Relaxed structures: CdTiO3

In CdTiO3, every Cd atom was replaced by Mg, Ca or Zn. Each began in the structure of CdTiO3, and the atoms and the lattice relaxed within its symmetry.

CdTiO3 (R-3), relaxed in PBE (VASP):
{"group": "R-3", "cell": {"a": 5.303, "c": 15.102}, "sites": [["Cd", "6c", 0, 0, 0.3634], ["O", "18f", 0.0105, 0.6208, 0.4265], ["Ti", "6c", 0, 0, 0.1494]]}

CaTiO3 (R-3), relaxed in PBE (VASP):
{"group": "R-3", "cell": {"a": 5.331, "c": 15.156}, "sites": [["Ca", "6c", 0, 0, 0.3631], ["O", "18f", 0.0093, 0.3978, 0.4252], ["Ti", "6c", 0, 0, 0.1489]]}

ZnTiO3 (R-3), relaxed in PBE (VASP):
{"group": "R-3", "cell": {"a": 5.126, "c": 14.078}, "sites": [["O", "18f", 0.0153, 0.6446, 0.4213], ["Ti", "6c", 0, 0, 0.1457], ["Zn", "6c", 0, 0, 0.361]]}

ZnTiO3 (R-3), held on the lattice of CdTiO3, relaxed in PBE (VASP):
{"group": "R-3", "cell": {"a": 5.303, "c": 15.102}, "sites": [["O", "18f", 0.004, 0.6415, 0.4278], ["Ti", "6c", 0, 0, 0.1491], ["Zn", "6c", 0, 0, 0.388]]}
